Computed properties of GaVO4 (Fd-3m)

GaVO4 was derived from ScVO4 (I41/amd) by replacing Sc by Ga.

r2SCAN: meta-GGA DFT (our DFT code), gave the structure
G0W0@r2SCAN: many-body GW (VASP), at the r2SCAN geometry
PBEsol: plane-wave DFT (our DFT code), relaxed for itself

Computing times, on virtual CPUs of a shared AMD EPYC server
Method | k-points | One run
r2SCAN (our DFT code) | 6×6×6 | 39 s on 1 CPU
PBEsol (our DFT code) | 6×6×6 | 25 s on 1 CPU
r2SCAN+D3(BJ)-ATM (our DFT code) | 6×6×6 | 35 s on 1 CPU
DD-RSH-CAM (VASP) | 3×3×3 | not given
HSE06 (our DFT code) | 3×3×3 | 54 s on 1 CPU
G0W0@r2SCAN (VASP) | 3×3×3 | not given
evGW@r2SCAN (VASP) | 3×3×3 | not given
PBEsol+DMFT (w2dynamics) | 12×12×12 | not given
One run is the wall time to compute the 12-atom cell from scratch, at fixed geometry with those k-points, plus any analysis of its bands, orbitals and charges, which differs between methods. One run of DD-RSH-CAM (VASP) leaves out the run for its permittivity. Semilocal runs correct the energies, forces and stresses of HSE06 (our DFT code) for a coarse k-mesh, and a single run's time leaves them out. DMFT's k-points and times are for primitive cells, which can have fewer atoms, and one run covers its bands and all the iterations of its loop.

The cell's proportions changed by 58% as it relaxed. The G0W0@r2SCAN gap is rough, as its basis and k-mesh aren't fully converged.

The crystal is cubic (Fd-3m). Its primitive cell in extended XYZ format, in Å:
12
Lattice="-2.8978 2.8978 4.098 2.8978 -2.8978 4.098 2.8978 2.8978 -4.098" pbc="T T T"
O 2.898 1.503 -0.987
O 2.898 1.395 3.036
O 4.293 0 1.062
O 1.503 2.898 0.987
O 0 1.395 3.111
O 2.898 -1.395 3.036
O 1.503 0 1.062
O 1.395 0 5.085
Ga 0 2.898 2.049
Ga 0 0 0
V 0 0 4.098
V 2.898 0 2.049

At 0 K, r2SCAN finds no imaginary vibration at the zone centre.

Property | Method and value
Band gap (eV) | r2SCAN gives 3.44, G0W0@r2SCAN gives 5.04, PBEsol gives 3.07
Formation energy (eV/atom) | r2SCAN gives −2.202, PBEsol gives −2.049
Volume per atom (Å³) | r2SCAN gives 11.47, PBEsol gives 11.49
Mean static permittivity | r2SCAN gives 11.3, PBEsol gives 11.8

In r2SCAN the gap is indirect; the valence edge is mainly O p; the conduction edge is mainly V d. evGW@r2SCAN tends to overestimate gaps. The self-consistent evGW@r2SCAN in the program VASP gives a band gap of 5.97 eV. The Bethe-Salpeter method G0W0+BSE in the program VASP has no result, as it failed a test of convergence. Dynamical mean-field theory (PBEsol+DMFT in w2dynamics; U = 5.8 eV and J = 0.64 eV on V d; a static U of 8 eV on O p) describes the paramagnet at 600 K. Such results depend on U and J, and a gap is typically 0.6 eV off. The paramagnet is an insulator, whose states are 2% V d just below the gap and 73% just above. It has a gap of about 3.8 eV and no large unscreened d moment.